Crystal record: Pb2SiGeSn2 (P3m1)

Pb2SiGeSn2 was derived from Si3GeSn2 (P3m1; itself made from Si by substitution) by replacing 66.7% of the Si by Pb in an ordered pattern.

How was it computed?
Structure relaxed by PBEsol in the program VASP. Relaxed separately: the machine-learned potential PET-OMat-S.

Computing times, on virtual CPUs of a shared server
Method | k-points | One run
PBEsol (VASP) | 11×11×4 | 4.4 min on 1 CPU
PET-OMat-S | n/a | under 1 s on 1 CPU
One run is the wall time to compute the 6-atom cell from scratch, at fixed geometry with those k-points, plus any analysis of its bands, orbitals and charges, which differs between methods.

The density of states is a broadened average over interpolated bands, and can be 20% or more from the value at the Fermi level itself.

What does the calculation predict?
Formation energy (eV/atom): PBEsol gives 0.248, PET-OMat-S gives 0.238
Volume per atom (Å³): PBEsol gives 31.96, PET-OMat-S gives 33.72
Bulk modulus (GPa): PET-OMat-S gives 37
Density of states within 0.4 eV of E_F (states/eV per atom): PBEsol gives 0.18

It has no band gap in PBEsol.

What is known of its stability?
At 0 K, PET-OMat-S finds a vibration that is very soft or unstable. In PBEsol it is unstable against its elements.

Where are the atoms?
The crystal is trigonal (P3m1). Its primitive cell in JSON:
{"lattice_angstrom": [[4.4562, 0.0, 0.0], [-2.2281, 3.8592, 0.0], [0.0, 0.0, 11.1501]], "species": ["Pb", "Pb", "Si", "Ge", "Sn", "Sn"], "fractional": [[0.0, 0.0, 0.7458], [0.6667, 0.3333, 0.1729], [0.0, 0.0, 0.5039], [0.3333, 0.6667, 0.8286], [0.6667, 0.3333, 0.4345], [0.3333, 0.6667, 0.0643]]}